Orthorhombic Fe3NiP2 from first principles

The starting structure is that of MnCoP (Pnma), with Co replaced by equal parts of Fe and Ni and Mn replaced by Fe in one ordered arrangement.

How was it computed?
We optimised the atoms and lattice with plane-wave PBEsol in VASP, keeping the symmetry. We then ran r2SCAN (VASP) on the result. For comparison we relaxed it with the machine-learned potential PET-OMat-S.

Computing times, on virtual CPUs of a shared Intel Xeon server
Method | k-points | One run
PBEsol (VASP) | 9×6×5 | 2 min on 6 CPUs
r2SCAN (VASP) | 9×6×5 | 5.9 min on 16 CPUs
PET-OMat-S | n/a | under 1 s on 1 CPU
One run is the wall time to compute the 12-atom cell from scratch, at fixed geometry with those k-points, plus any analysis of its bands, orbitals and charges, which differs between methods.

The formation energy's elemental references include orthorhombic P. The density of states is a broadened average over interpolated bands, and can be 20% or more from the value at the Fermi level itself. The spins were started parallel, and another order may lie lower.

Where are the atoms?
The crystal is orthorhombic (Pmn21). Its primitive cell in POSCAR format:
Fe3NiP2
1.0
3.5041 0 0
0 5.5585 0
0 0 6.516
P Fe Ni
4 6 2
Direct
0.5 0.9939 0.619
0 0.4926 0.379
0.5 0.5074 0.879
0 0.0061 0.119
0 0.71 0.6666
0.5 0.7705 0.333
0 0.2295 0.833
0.5 0.29 0.1666
0 0.1057 0.4359
0.5 0.8943 0.9359
0.5 0.3883 0.5664
0 0.6117 0.0664

What is known of its stability?
At 0 K, PET-OMat-S finds no imaginary vibration in a supercell of 24 atoms.

What does the calculation predict?
Formation energy (eV/atom): PBEsol gives −0.598, PET-OMat-S gives −0.490
Spin moment per atom (μB): PBEsol gives 0.62, r2SCAN gives 0.70
Volume per atom (Å³): PBEsol gives 10.58, PET-OMat-S gives 11.04
Bulk modulus (GPa): PET-OMat-S gives 211
Density of states within 0.4 eV of E_F (states/eV per atom): PBEsol gives 0.71, r2SCAN gives 0.45

It has no band gap in PBEsol, and the states at the Fermi level are mainly Fe d.